Relaxed structures: Ni7Cu2

Hydrostatic pressure was applied to Ni7Cu2. The atoms and the lattice relaxed at each pressure.

Ni7Cu2 (P-31m), at 4 GPa, spin-polarized, relaxed in PBEsol:
{"group": "P-31m", "cell": {"a": 4.237, "c": 6.005}, "sites": [["Cu", "2c", "1/3", "2/3", 0], ["Ni", "1a", 0, 0, 0], ["Ni", "6k", 0, 0.3308, 0.3354]]}

Ni7Cu2 (P-31m), at 4 GPa, spin-polarized, relaxed in r2SCAN:
{"group": "P-31m", "cell": {"a": 4.253, "c": 6.031}, "sites": [["Cu", "2c", "1/3", "2/3", 0], ["Ni", "1a", 0, 0, 0], ["Ni", "6k", 0, 0.3297, 0.3356]]}

Ni7Cu2 (P-31m), at 4 GPa, spin-polarized, relaxed in HSE06 (doubtful):
{"group": "P-31m", "cell": {"a": 4.307, "c": 6.146}, "sites": [["Cu", "2c", "1/3", "2/3", 0], ["Ni", "1a", 0, 0, 0], ["Ni", "6k", 0, 0.3276, 0.3371]]}

Ni7Cu2 (P-31m), at 8 GPa, spin-polarized, relaxed in PBEsol:
{"group": "P-31m", "cell": {"a": 4.214, "c": 5.973}, "sites": [["Cu", "2c", "1/3", "2/3", 0], ["Ni", "1a", 0, 0, 0], ["Ni", "6k", 0, 0.331, 0.3352]]}

Ni7Cu2 (P-31m), at 8 GPa, spin-polarized, relaxed in r2SCAN:
{"group": "P-31m", "cell": {"a": 4.229, "c": 5.997}, "sites": [["Cu", "2c", "1/3", "2/3", 0], ["Ni", "1a", 0, 0, 0], ["Ni", "6k", 0, 0.3299, 0.3354]]}

Ni7Cu2 (P-31m), at 8 GPa, spin-polarized, relaxed in HSE06 (doubtful):
{"group": "P-31m", "cell": {"a": 4.275, "c": 6.092}, "sites": [["Cu", "2c", "1/3", "2/3", 0], ["Ni", "1a", 0, 0, 0], ["Ni", "6k", 0, 0.3279, 0.3369]]}

Ni7Cu2 (P-31m), at 12 GPa, spin-polarized, relaxed in PBEsol:
{"group": "P-31m", "cell": {"a": 4.192, "c": 5.943}, "sites": [["Cu", "2c", "1/3", "2/3", 0], ["Ni", "1a", 0, 0, 0], ["Ni", "6k", 0, 0.3311, 0.3351]]}

Ni7Cu2 (P-31m), at 12 GPa, spin-polarized, relaxed in r2SCAN:
{"group": "P-31m", "cell": {"a": 4.207, "c": 5.965}, "sites": [["Cu", "2c", "1/3", "2/3", 0], ["Ni", "1a", 0, 0, 0], ["Ni", "6k", 0, 0.3301, 0.3353]]}
